Relaxed structures: Sn2Ge3SiN8

In Sn2Ge3SiN8, one Ge atom in 6 (6-fold site) was replaced by Ga, In or Sb. All runs used one cell of 28 atoms, in which the atoms and the lattice relaxed.

Ga substituting for Ge (6-fold site) in Sn2Ge3SiN8 (Cm), 1 in 6, spin-polarized, relaxed in PBEsol:
28
Lattice="0.0126 -5.935 0.0091 -5.1767 2.9784 -0.0008 1.7243 2.979 -9.864" pbc="T T T"
N -0.048 0.012 -9.375
N -2.605 1.348 -9.423
N 0.169 2.98 -9.409
N -2.617 4.636 -9.435
Sn -1.7 2.997 -8.655
Sn -3.435 0.027 -7.995
Ge -0.019 -0.005 -7.34
N 0.827 -1.577 -6.653
N -1.785 -0.015 -6.679
N 0.855 1.583 -6.644
N -1.634 3.021 -6.595
Si -0.015 -2.956 -5.537
Ge -2.567 -1.478 -5.537
Ga -2.582 1.499 -5.544
N -0.881 -1.631 -4.488
N -0.854 1.673 -4.484
N -3.294 3.016 -4.459
N -3.523 -0.019 -4.405
Sn 0.02 0.021 -3.721
Sn -1.722 -2.968 -3.074
Ge -3.475 -0.003 -2.406
N -0.079 -2.967 -1.721
N -2.592 -1.575 -1.697
N -2.603 1.575 -1.711
N 0.058 0 -1.645
Ge -0.843 -4.458 -0.604
Si -3.466 -2.958 -0.606
Ge -0.851 -1.475 -0.609

In substituting for Ge (6-fold site) in Sn2Ge3SiN8 (Cm), 1 in 6, relaxed in PBEsol:
28
Lattice="0.0058 -5.9931 -0.012 -5.2128 3.0016 0.0029 1.7279 2.975 -9.9122" pbc="T T T"
N -2.644 1.312 -9.473
N 0.156 2.965 -9.47
N -2.65 4.636 -9.493
N -0.061 -0.027 -9.442
Sn -1.725 2.986 -8.729
Sn -3.494 -0.047 -8.073
Ge -0.037 -0.055 -7.422
N 0.758 -1.657 -6.764
N -1.804 -0.126 -6.797
N 0.849 1.554 -6.679
N -1.616 3.079 -6.654
Si -0.03 -2.996 -5.582
Ge -2.589 -1.518 -5.586
In -2.615 1.477 -5.577
N -0.886 -1.638 -4.528
N -3.592 -0.089 -4.402
N -0.792 1.724 -4.441
N -3.318 3.121 -4.408
Sn 0.019 0.02 -3.722
Sn -1.72 -2.968 -3.082
Ge -3.505 -0.014 -2.396
N -0.083 -2.991 -1.723
N -2.609 -1.592 -1.698
N -2.616 1.592 -1.725
N 0.058 0.001 -1.645
Ge -0.856 -4.507 -0.624
Si -3.499 -2.994 -0.624
Ge -0.859 -1.492 -0.617

Sb substituting for Ge (6-fold site) in Sn2Ge3SiN8 (Cm), 1 in 6, relaxed in PBEsol:
28
Lattice="-0.0202 -6.0195 -0.0235 -5.154 2.9922 -0.0118 1.6867 2.9767 -10.0318" pbc="T T T"
N -0.089 -0.036 -9.567
N -2.655 1.276 -9.605
N 0.119 2.967 -9.576
N -2.635 4.626 -9.606
Sn -1.759 2.951 -8.838
Sn -3.503 -0.088 -8.208
Ge -0.037 -0.018 -7.564
N -1.812 -0.077 -6.871
N 0.772 -1.63 -6.837
N 0.82 1.561 -6.771
N -1.658 3.019 -6.718
Si -0.056 -3.038 -5.676
Ge -2.625 -1.543 -5.677
Sb -2.618 1.466 -5.671
N -3.579 -0.088 -4.656
N -0.926 -1.689 -4.612
N -0.874 1.663 -4.541
N -3.316 3.026 -4.502
Sn -0.046 -0.036 -3.726
Sn -1.721 -2.989 -3.118
Ge -3.421 0.003 -2.384
N -0.077 -3.002 -1.753
N -2.581 -1.625 -1.712
N -2.558 1.641 -1.698
N 0.063 0.004 -1.643
Ge -0.865 -4.518 -0.632
Si -3.459 -3.02 -0.634
Ge -0.854 -1.502 -0.626
